Relaxed structures: La2CoSnO6

Hydrostatic pressure was applied to La2CoSnO6. The atoms and the lattice relaxed at each pressure.

La2CoSnO6 (Fm-3m), at 2.5 GPa, spin-polarized, relaxed in PBE:
{"group": "Fm-3m", "cell": {"a": 7.939}, "sites": [["Co", "4b", 0, 0, 0.5], ["La", "8c", 0.25, 0.25, 0.25], ["O", "24e", 0, 0, 0.2574], ["Sn", "4a", 0, 0, 0]]}

La2CoSnO6 (Fm-3m), at 5 GPa, spin-polarized, relaxed in PBE:
{"group": "Fm-3m", "cell": {"a": 7.903}, "sites": [["Co", "4b", 0, 0, 0.5], ["La", "8c", 0.25, 0.25, 0.25], ["O", "24e", 0, 0, 0.2575], ["Sn", "4a", 0, 0, 0]]}

La2CoSnO6 (Fm-3m), at 10 GPa, spin-polarized, relaxed in PBE:
{"group": "Fm-3m", "cell": {"a": 7.836}, "sites": [["Co", "4b", 0, 0, 0.5], ["La", "8c", 0.25, 0.25, 0.25], ["O", "24e", 0, 0, 0.2577], ["Sn", "4a", 0, 0, 0]]}
